Crystal record: SrAu2MgSn (I-4m2)

SrAu2MgSn was derived from SrAu2ZnSn (I-4m2) by replacing Zn by Mg.

The geometry is from r2SCAN (our DFT code, 500 eV cutoff) under symmetry constraints. Values from the hybrid HSE06 (our DFT code) follow a separate relaxation.

Computing times, on virtual CPUs of a shared AMD EPYC server
Method | k-points | One run
r2SCAN (our DFT code) | 8×8×8 | 59 s on 1 CPU
r2SCAN+SOC (our DFT code) | 8×8×8 | 2 min on 1 CPU
HSE06 (our DFT code) | 7×7×7 | 52 s on 4 CPUs
One run is the wall time to compute the 5-atom cell from scratch, at fixed geometry with those k-points, plus any analysis of its bands, orbitals and charges, which differs between methods.

The plasma energy is the unscreened one, from the bands' slopes on the Fermi surface, which was sampled on a fine grid of its own, and not on the k-mesh. It is not the plasmon's energy, which is shifted by transitions between bands. Among metals that have been measured, Drude fits to optical data mostly come within 10% of such values for simple and noble metals. They are up to about 40% lower for transition metals and their compounds, and lower still for strongly correlated ones. The mean over directions is a root mean square. Spin-orbit coupling can matter with Au: in tests on metals with 5d elements, it lowered the plasma energy by 5% typically and 17% at most. The resistivity is only the part that phonons cause in a perfect, ordered crystal, by the Boltzmann equation with harmonic phonons and no thermal expansion. In tests, half of 74 compounds measured 1.1 to 2 times r2SCAN's value, or 1.2 to 2.1 times PBEsol's, in part from their defects. A quarter measured more, carbides often several times as much, and a few about a third less than was computed. Spin-orbit coupling is left out, and can matter with Au: in tests with Ta, W, Re, Ir and Pt, leaving it out put the resistivity 4 to 36% low. The mean over directions is the inverse of the mean conductivity, and is near a polycrystal's value. HSE06 tends to make a metal's bands too wide and its moments too large, so a GGA is often nearer to measurement.

data_SrAu2MgSn
_symmetry_space_group_name_H-M 'I-4m2'
_symmetry_Int_Tables_number 119
_cell_length_a 4.464
_cell_length_b 4.464
_cell_length_c 12.119
_cell_angle_alpha 90
_cell_angle_beta 90
_cell_angle_gamma 90
loop_
_atom_site_label
_atom_site_fract_x
_atom_site_fract_y
_atom_site_fract_z
Mg1 0.5 0 0.25
Sr1 0 0 0
Sn1 0 0.5 0.25
Au1 0 0 0.3867

Formation energy (eV/atom): r2SCAN gives −0.662, HSE06 gives −0.612
Volume per atom (Å³): r2SCAN gives 24.15, HSE06 gives 24.46
Resistivity from phonons at 300 K (mean over directions), in μΩ cm: r2SCAN gives 25.6
Drude plasma energy (mean over directions), in eV: r2SCAN gives 5.01

It has no band gap in r2SCAN. It has none in HSE06 either. VdW-DF2 in the program VASP disagrees on the volume per atom, giving 27.00 Å³.

At 0 K, r2SCAN finds no imaginary vibration in a supercell of 135 atoms.